Relaxed structures: Hf2MnCo3

In Hf2MnCo3, one Co atom in 12 was replaced by Cu, Ru or Ir. All runs used one cell of 24 atoms, in which the atoms and the lattice relaxed.

Hf2MnCo3 (R-3m), spin-polarized, relaxed in r2SCAN:
{"group": "R-3m", "cell": {"a": 4.948, "c": 11.919}, "sites": [["Co", "9d", 0, 0.5, 0.5], ["Hf", "6c", 0, 0, 0.3741], ["Mn", "3a", 0, 0, 0]]}

Cu substituting for Co in Hf2MnCo3 (R-3m), 1 in 12, spin-polarized, relaxed in r2SCAN:
{"group": "C2/m", "cell": {"a": 9.821, "b": 9.882, "c": 6.971, "beta": 91.33}, "sites": [["Co", "2b", 0, 0.5, 0], ["Co", "4f", 0.25, 0.25, 0.5], ["Co", "8j", 0.1254, 0.3747, 0.7487], ["Co", "8j", 0.1256, 0.1252, 0.7503], ["Cu", "2a", 0, 0, 0], ["Hf", "4i", 0.1226, 0.5, 0.3759], ["Hf", "4i", 0.1228, 0, 0.3758], ["Hf", "8j", 0.1273, 0.2518, 0.1261], ["Mn", "4h", 0, 0.2493, 0.5], ["Mn", "4i", 0.2462, 0.5, 0.0011]]}

Cu substituting for Co in Hf2MnCo3 (R-3m), 1 in 12, spin-polarized, relaxed in PBEsol:
{"group": "C2/m", "cell": {"a": 9.586, "b": 9.796, "c": 6.823, "beta": 91.66}, "sites": [["Co", "2b", 0, 0.5, 0], ["Co", "4f", 0.25, 0.25, 0.5], ["Co", "8j", 0.1256, 0.375, 0.7501], ["Co", "8j", 0.1257, 0.1257, 0.749], ["Cu", "2a", 0, 0, 0], ["Hf", "4i", 0.1226, 0.5, 0.3751], ["Hf", "4i", 0.1245, 0, 0.3763], ["Hf", "8j", 0.1268, 0.2515, 0.127], ["Mn", "4h", 0, 0.2498, 0.5], ["Mn", "4i", 0.245, 0.5, 0.0022]]}

Ru substituting for Co in Hf2MnCo3 (R-3m), 1 in 12, spin-polarized, relaxed in r2SCAN:
{"group": "C2/m", "cell": {"a": 9.873, "b": 9.909, "c": 6.987, "beta": 91.47}, "sites": [["Co", "2b", 0, 0.5, 0], ["Co", "4f", 0.25, 0.25, 0.5], ["Co", "8j", 0.1251, 0.3751, 0.7502], ["Co", "8j", 0.1288, 0.1259, 0.7449], ["Hf", "4i", 0.1223, 0.5, 0.3744], ["Hf", "4i", 0.1249, 0, 0.3762], ["Hf", "8j", 0.1261, 0.2501, 0.126], ["Mn", "4h", 0, 0.2508, 0.5], ["Mn", "4i", 0.2451, 0.5, 0.0035], ["Ru", "2a", 0, 0, 0]]}

Ru substituting for Co in Hf2MnCo3 (R-3m), 1 in 12, spin-polarized, relaxed in PBEsol:
{"group": "C2/m", "cell": {"a": 9.59, "b": 9.796, "c": 6.865, "beta": 92.32}, "sites": [["Co", "2b", 0, 0.5, 0], ["Co", "4f", 0.25, 0.25, 0.5], ["Co", "8j", 0.1251, 0.3748, 0.7497], ["Co", "8j", 0.1272, 0.1258, 0.7453], ["Hf", "4i", 0.1223, 0.5, 0.3738], ["Hf", "4i", 0.1256, 0, 0.378], ["Hf", "8j", 0.1272, 0.2519, 0.1278], ["Mn", "4h", 0, 0.25, 0.5], ["Mn", "4i", 0.2464, 0.5, 0.9998], ["Ru", "2a", 0, 0, 0]]}

Ir substituting for Co in Hf2MnCo3 (R-3m), 1 in 12, spin-polarized, relaxed in r2SCAN:
{"group": "C2/m", "cell": {"a": 9.884, "b": 9.906, "c": 6.992, "beta": 91.47}, "sites": [["Co", "2b", 0, 0.5, 0], ["Co", "4f", 0.25, 0.25, 0.5], ["Co", "8j", 0.1253, 0.3751, 0.7502], ["Co", "8j", 0.1294, 0.1263, 0.7443], ["Hf", "4i", 0.1222, 0.5, 0.3746], ["Hf", "4i", 0.1246, 0, 0.3764], ["Hf", "8j", 0.1263, 0.2499, 0.1259], ["Ir", "2a", 0, 0, 0], ["Mn", "4h", 0, 0.2506, 0.5], ["Mn", "4i", 0.2444, 0.5, 0.0038]]}

Ir substituting for Co in Hf2MnCo3 (R-3m), 1 in 12, spin-polarized, relaxed in PBEsol:
{"group": "C2/m", "cell": {"a": 9.626, "b": 9.792, "c": 6.86, "beta": 92.35}, "sites": [["Co", "2b", 0, 0.5, 0], ["Co", "4f", 0.25, 0.25, 0.5], ["Co", "8j", 0.1248, 0.3748, 0.7494], ["Co", "8j", 0.1281, 0.126, 0.7449], ["Hf", "4i", 0.122, 0.5, 0.3744], ["Hf", "4i", 0.1255, 0, 0.3783], ["Hf", "8j", 0.1272, 0.2514, 0.1274], ["Ir", "2a", 0, 0, 0], ["Mn", "4h", 0, 0.2498, 0.5], ["Mn", "4i", 0.2437, 0.5, 0.0006]]}
